Trigonal AlInI6O18 from first principles

This crystal was built from GaI3O9 (P63) by replacing Ga by Fe, then replacing Fe by Al, then replacing 50% of the Al by In in an ordered pattern.

Method
The geometry is from PBE (VASP, 520 eV cutoff) under symmetry constraints. Single-point runs followed with the hybrid HSE06@PBE (GPAW).

Computing times, on virtual CPUs of a shared server
Method | k-points | One run
PBE (VASP) | 3×3×4 | not given
MS2 (VASP) | 3×3×4 | not given
HSE06@PBE (GPAW) | 2×2×2 | 2.9 min on 8 CPUs
One run is the wall time to compute the 26-atom cell from scratch, at fixed geometry with those k-points, plus any analysis of its bands, orbitals and charges, which differs between methods.

The HSE06@PBE k-mesh misses a band edge, which was reached by a step of 0.19 eV along the PBE bands. Spin-orbit coupling is left out of the properties listed below, though the crystal holds I. The formation energy's elemental references include the I2 molecule.

Properties
Method | Band gap (eV) | Formation energy (eV/atom) | Volume per atom (Å³)
PBE | 3.35 | −0.743 | 16.09
HSE06@PBE | 4.74 | n/a | n/a

In PBE the gap is indirect; the valence edge is mainly O p; the conduction edge is mainly I p and O p. In GPAW, PBE gives a formation energy of −0.533 eV/atom.

Stability
At 0 K, the machine-learned potential SevenNet-0+D3(BJ) finds no imaginary vibration in a supercell of 52 atoms.

Structure
data_AlInI6O18
_symmetry_space_group_name_H-M 'P3'
_symmetry_Int_Tables_number 143
_cell_length_a 9.371
_cell_length_b 9.371
_cell_length_c 5.503
_cell_angle_alpha 90
_cell_angle_beta 90
_cell_angle_gamma 120
loop_
_atom_site_label
_atom_site_fract_x
_atom_site_fract_y
_atom_site_fract_z
O1 0.1838 0.226 0.0191
O2 0.1092 0.5606 0.1009
O3 0.224 0.0737 0.5211
O4 0.1745 0.4616 0.6427
O5 0.5495 0.1396 0.6004
O6 0.486 0.2852 0.1849
In1 0.3333 0.6667 0.883
Al1 0.6667 0.3333 0.3969
I1 0.3275 0.3419 0.256
I2 0.3406 0.0351 0.7452